Relaxed structures: IrAsTe

In IrAsTe, a fraction x of the Te atoms was replaced by Se. Every composition used one cell of 12 atoms with 4 of these sites, and the atoms and the lattice relaxed.

IrAsTe (P213), relaxed in HSE06 (VASP):
{"group": "P2_13", "cell": {"a": 6.165}, "sites": [["As", "4a", 0.122, 0.878, 0.378], ["Ir", "4a", 0.0106, 0.0106, 0.0106], ["Te", "4a", 0.121, 0.621, 0.879]]}

IrAsTe (P213), relaxed in PBEsol (VASP):
{"group": "P2_13", "cell": {"a": 6.168}, "sites": [["As", "4a", 0.123, 0.877, 0.377], ["Ir", "4a", 0.0114, 0.0114, 0.0114], ["Te", "4a", 0.1228, 0.6228, 0.8772]]}

IrAsTe (P213), relaxed in MS2 (VASP):
{"group": "P2_13", "cell": {"a": 6.153}, "sites": [["As", "4a", 0.1227, 0.8773, 0.3773], ["Ir", "4a", 0.0107, 0.0107, 0.0107], ["Te", "4a", 0.1226, 0.6226, 0.8774]]}

Ir4As4Te3Se (R3), relaxed in PBEsol (VASP):
{"group": "R3", "cell": {"a": 8.615, "c": 10.685}, "sites": [["As", "3a", 0, 0, 0.6181], ["As", "9b", 0.0848, 0.6674, 0.7929], ["Ir", "3a", 0, 0, 0.0109], ["Ir", "9b", 0.1572, 0.8206, 0.3302], ["Se", "3a", 0, 0, 0.3806], ["Te", "9b", 0.0032, 0.2517, 0.8737]]}

Ir2As2TeSe (P21), relaxed in PBEsol (VASP):
{"group": "P2_1", "cell": {"a": 6.062, "b": 6.063, "c": 6.065, "beta": 91.09}, "sites": [["As", "2a", 0.1252, 0.6238, 0.8771], ["As", "2a", 0.3806, 0.3797, 0.3666], ["Ir", "2a", 0.0054, 0.4911, 0.2377], ["Ir", "2a", 0.4895, 0.5074, 0.746], ["Se", "2a", 0.3815, 0.1191, 0.8689], ["Te", "2a", 0.1223, 0.8789, 0.3725]]}

Ir2As2TeSe (P21), relaxed in MS2 (VASP):
{"group": "P2_1", "cell": {"a": 6.051, "b": 6.052, "c": 6.054, "beta": 91.0}, "sites": [["As", "2a", 0.1247, 0.6236, 0.8766], ["As", "2a", 0.3808, 0.3802, 0.3664], ["Ir", "2a", 0.0054, 0.4916, 0.2384], ["Ir", "2a", 0.4901, 0.5073, 0.7459], ["Se", "2a", 0.3821, 0.1184, 0.8681], ["Te", "2a", 0.122, 0.879, 0.3723]]}

Ir4As4TeSe3 (R3), relaxed in PBEsol (VASP):
{"group": "R3", "cell": {"a": 8.538, "c": 10.291}, "sites": [["As", "3a", 0, 0, 0.6268], ["As", "9b", 0.086, 0.6745, 0.7923], ["Ir", "3a", 0, 0, 0.0047], ["Ir", "9b", 0.1658, 0.8247, 0.3312], ["Se", "9b", 0.0091, 0.2546, 0.8732], ["Te", "3a", 0, 0, 0.3784]]}

IrAsSe (P213), relaxed in HSE06 (VASP):
{"group": "P2_13", "cell": {"a": 5.94}, "sites": [["As", "4a", 0.1191, 0.8809, 0.3809], ["Ir", "4a", 0.0039, 0.0039, 0.0039], ["Se", "4a", 0.1161, 0.6161, 0.8839]]}

IrAsSe (P213), relaxed in MS2 (VASP):
{"group": "P2_13", "cell": {"a": 5.936}, "sites": [["As", "4a", 0.1202, 0.8798, 0.3798], ["Ir", "4a", 0.0038, 0.0038, 0.0038], ["Se", "4a", 0.1171, 0.6171, 0.8829]]}
